Orthorhombic Na5LiSe6 from first principles

Na5LiSe6 was derived from Na5LiS6 (Amm2; itself made from NaS by substitution) by replacing S by Se.

GPAW relaxed the cell in PBEsol, with GPAW's PBE PAW data sets, plane waves to 450 eV, Gaussian smearing of 0.1 eV.

Computing times, on virtual CPUs of a shared server
Method | k-points | One run
PBEsol (GPAW) | 6×5×5 | 3.1 min on 2 CPUs
One run is the wall time to compute the 12-atom cell from scratch, at fixed geometry with those k-points, plus any analysis of its bands, orbitals and charges, which differs between methods.

A machine-learned potential finds that this structure, once disturbed, distorts and gains at least 8 meV per atom. The density of states is a broadened average over interpolated bands, and can be 20% or more from the value at the Fermi level itself.

data_Na5LiSe6
_symmetry_space_group_name_H-M 'Amm2'
_symmetry_Int_Tables_number 38
_cell_length_a 5.48
_cell_length_b 13.441
_cell_length_c 7.802
_cell_angle_alpha 90
_cell_angle_beta 90
_cell_angle_gamma 90
loop_
_atom_site_label
_atom_site_fract_x
_atom_site_fract_y
_atom_site_fract_z
Li1 0.5 0 0.6514
Na1 0 0 0.321
Na2 0 0.329 0.3393
Na3 0.5 0.1722 0.1737
Se1 0.2802 0 0.9836
Se2 0.2522 0.342 0.0086

Local-orbital LDA in the program SIESTA and the machine-learned potential PET-OMat-S relax the crystal into a higher symmetry, or very nearly so.

Property | PBEsol
Formation energy (eV/atom) | −0.808
Volume per atom (Å³) | 23.95
Density of states within 0.4 eV of E_F (states/eV per atom) | 0.33

It has no band gap in PBEsol, and the states at the Fermi level are mainly Se p.